Relaxed structures: Al2GaN3

In Al2GaN3, one N atom in 15 (next to 2 Al and 4 Ga) was replaced by C, O or S. All runs used one cell of 30 atoms, in which the atoms and the lattice relaxed.

C substituting for N (next to 2 Al and 4 Ga) in Al2GaN3 (I4/mmm), 1 in 15, spin-polarized, relaxed in PBEsol (Quantum ESPRESSO):
{"group": "I4/m", "cell": {"a": 6.493, "c": 12.449}, "sites": [["Al", "4e", 0, 0, 0.1683], ["Al", "16i", 0.0995, 0.7, 0.3323], ["C", "2a", 0, 0, 0], ["Ga", "2b", 0, 0, 0.5], ["Ga", "8h", 0.0993, 0.7018, 0], ["N", "4e", 0, 0, 0.3305], ["N", "8h", 0.0947, 0.7004, 0.5], ["N", "16i", 0.1014, 0.6983, 0.1703]]}

O substituting for N (next to 2 Al and 4 Ga) in Al2GaN3 (I4/mmm), 1 in 15, relaxed in PBEsol (Quantum ESPRESSO):
{"group": "I4/m", "cell": {"a": 6.504, "c": 12.525}, "sites": [["Al", "4e", 0, 0, 0.1726], ["Al", "16i", 0.1016, 0.6995, 0.3323], ["Ga", "2b", 0, 0, 0.5], ["Ga", "8h", 0.1029, 0.6923, 0], ["N", "4e", 0, 0, 0.3304], ["N", "8h", 0.1059, 0.6984, 0.5], ["N", "16i", 0.0987, 0.7017, 0.1702], ["O", "2a", 0, 0, 0]]}

S substituting for N (next to 2 Al and 4 Ga) in Al2GaN3 (I4/mmm), 1 in 15, relaxed in PBEsol (Quantum ESPRESSO):
{"group": "I4/m", "cell": {"a": 6.587, "c": 12.75}, "sites": [["Al", "4e", 0, 0, 0.1827], ["Al", "16i", 0.105, 0.6963, 0.3312], ["Ga", "2b", 0, 0, 0.5], ["Ga", "8h", 0.1114, 0.6782, 0], ["N", "4e", 0, 0, 0.333], ["N", "8h", 0.1012, 0.7015, 0.5], ["N", "16i", 0.101, 0.6991, 0.1725], ["S", "2a", 0, 0, 0]]}
